Relaxed structures: Cs2NaInF6

In Cs2NaInF6, one Na atom in 4 was replaced by Li, K or Ca. All runs used one cell of 40 atoms, in which the atoms and the lattice relaxed.

Li substituting for Na in Cs2NaInF6 (Fm-3m), 1 in 4, relaxed in PBE (Quantum ESPRESSO):
{"group": "R3m", "cell": {"a": 12.781, "c": 15.759}, "sites": [["Cs", "3a", 0, 0, 0.2404], ["Cs", "3a", 0, 0, 0.7441], ["Cs", "9b", 0.0028, 0.5014, 0.7531], ["Cs", "9b", 0.0068, 0.5034, 0.2519], ["F", "9b", 0.0783, 0.1567, 0.9199], ["F", "9b", 0.0813, 0.1626, 0.4121], ["F", "9b", 0.1563, 0.0782, 0.0756], ["F", "9b", 0.1862, 0.0931, 0.5928], ["F", "18c", 0.0069, 0.2487, 0.2587], ["F", "18c", 0.085, 0.4031, 0.4154], ["In", "3a", 0, 0, 0.9966], ["In", "9b", 0.0076, 0.5038, 0.0031], ["Li", "3a", 0, 0, 0.4544], ["Na", "9b", 0.0008, 0.5004, 0.5024]]}

K substituting for Na in Cs2NaInF6 (Fm-3m), 1 in 4, relaxed in PBE (Quantum ESPRESSO):
{"group": "Pm-3m", "cell": {"a": 9.168}, "sites": [["Cs", "8g", 0.2483, 0.2483, 0.2483], ["F", "6e", 0, 0, 0.232], ["F", "6f", 0.2264, 0.5, 0.5], ["F", "12h", 0, 0.2666, 0.5], ["In", "1a", 0, 0, 0], ["In", "3c", 0, 0.5, 0.5], ["K", "1b", 0.5, 0.5, 0.5], ["Na", "3d", 0, 0, 0.5]]}

Ca substituting for Na in Cs2NaInF6 (Fm-3m), 1 in 4, spin-polarized, relaxed in PBE (Quantum ESPRESSO):
{"group": "Pm-3m", "cell": {"a": 9.105}, "sites": [["Ca", "1b", 0.5, 0.5, 0.5], ["Cs", "8g", 0.2454, 0.2454, 0.2454], ["F", "6e", 0, 0, 0.235], ["F", "6f", 0.2468, 0.5, 0.5], ["F", "12h", 0, 0.2647, 0.5], ["In", "1a", 0, 0, 0], ["In", "3c", 0, 0.5, 0.5], ["Na", "3d", 0, 0, 0.5]]}
